Relaxed structures: Pd2Si

In Pd2Si, every Pd atom was replaced by Ni, Cu or Pt. Each began in the structure of Pd2Si, and the atoms and the lattice relaxed within its symmetry.

Pd2Si (P-62m), relaxed in AM05 (VASP):
{"group": "P-62m", "cell": {"a": 6.461, "c": 3.434}, "sites": [["Pd", "3f", 0, 0.6064, 0], ["Pd", "3g", 0, 0.265, 0.5], ["Si", "1a", 0, 0, 0], ["Si", "2d", "1/3", "2/3", 0.5]]}

Pd2Si (P-62m), relaxed in SCAN+rVV10 (VASP):
{"group": "P-62m", "cell": {"a": 6.428, "c": 3.469}, "sites": [["Pd", "3f", 0, 0.6062, 0], ["Pd", "3g", 0, 0.2647, 0.5], ["Si", "1a", 0, 0, 0], ["Si", "2d", "1/3", "2/3", 0.5]]}

Ni2Si (P-62m), relaxed in AM05 (VASP):
{"group": "P-62m", "cell": {"a": 6.376, "c": 2.715}, "sites": [["Ni", "3f", 0, 0.6253, 0], ["Ni", "3g", 0, 0.2885, 0.5], ["Si", "1a", 0, 0, 0], ["Si", "2d", "1/3", "2/3", 0.5]]}

Cu2Si (P-62m), relaxed in AM05 (VASP):
{"group": "P-62m", "cell": {"a": 6.87, "c": 2.624}, "sites": [["Cu", "3f", 0, 0.6321, 0], ["Cu", "3g", 0, 0.2992, 0.5], ["Si", "1a", 0, 0, 0], ["Si", "2d", "1/3", "2/3", 0.5]]}

Cu2Si (P-62m), relaxed in SCAN+rVV10 (VASP):
{"group": "P-62m", "cell": {"a": 6.824, "c": 2.635}, "sites": [["Cu", "3f", 0, 0.6307, 0], ["Cu", "3g", 0, 0.2973, 0.5], ["Si", "1a", 0, 0, 0], ["Si", "2d", "1/3", "2/3", 0.5]]}

Pt2Si (P-62m), relaxed in AM05 (VASP):
{"group": "P-62m", "cell": {"a": 6.476, "c": 3.532}, "sites": [["Pt", "3f", 0, 0.6163, 0], ["Pt", "3g", 0, 0.2748, 0.5], ["Si", "1a", 0, 0, 0], ["Si", "2d", "1/3", "2/3", 0.5]]}

Pt2Si (P-62m), relaxed in r2SCAN+rVV10 (our DFT code):
{"group": "P-62m", "cell": {"a": 6.461, "c": 3.59}, "sites": [["Pt", "3f", 0, 0.6175, 0], ["Pt", "3g", 0, 0.2754, 0.5], ["Si", "1a", 0, 0, 0], ["Si", "2d", "1/3", "2/3", 0.5]]}

Cu2Si (P-62m), held on the lattice of Pd2Si, relaxed in r2SCAN (our DFT code):
{"group": "P-62m", "cell": {"a": 6.476, "c": 3.495}, "sites": [["Cu", "3f", 0, 0.6179, 0], ["Cu", "3g", 0, 0.2685, 0.5], ["Si", "1a", 0, 0, 0], ["Si", "2d", "1/3", "2/3", 0.5]]}

Cu2Si (P-62m), held on the lattice of Pd2Si, relaxed in PBEsol (our DFT code):
{"group": "P-62m", "cell": {"a": 6.465, "c": 3.449}, "sites": [["Cu", "3f", 0, 0.6165, 0], ["Cu", "3g", 0, 0.2702, 0.5], ["Si", "1a", 0, 0, 0], ["Si", "2d", "1/3", "2/3", 0.5]]}

Cu2Si (P-62m), held on the lattice of Pd2Si, relaxed in AM05 (VASP):
{"group": "P-62m", "cell": {"a": 6.461, "c": 3.434}, "sites": [["Cu", "3f", 0, 0.6148, 0], ["Cu", "3g", 0, 0.2694, 0.5], ["Si", "1a", 0, 0, 0], ["Si", "2d", "1/3", "2/3", 0.5]]}

Cu2Si (P-62m), held on the lattice of Pd2Si, relaxed in r2SCAN+rVV10 (our DFT code):
{"group": "P-62m", "cell": {"a": 6.464, "c": 3.474}, "sites": [["Cu", "3f", 0, 0.6175, 0], ["Cu", "3g", 0, 0.269, 0.5], ["Si", "1a", 0, 0, 0], ["Si", "2d", "1/3", "2/3", 0.5]]}

Cu2Si (P-62m), held on the lattice of Pd2Si, relaxed in HSE06 (our DFT code):
{"group": "P-62m", "cell": {"a": 6.476, "c": 3.465}, "sites": [["Cu", "3f", 0, 0.6098, 0], ["Cu", "3g", 0, 0.2671, 0.5], ["Si", "1a", 0, 0, 0], ["Si", "2d", "1/3", "2/3", 0.5]]}
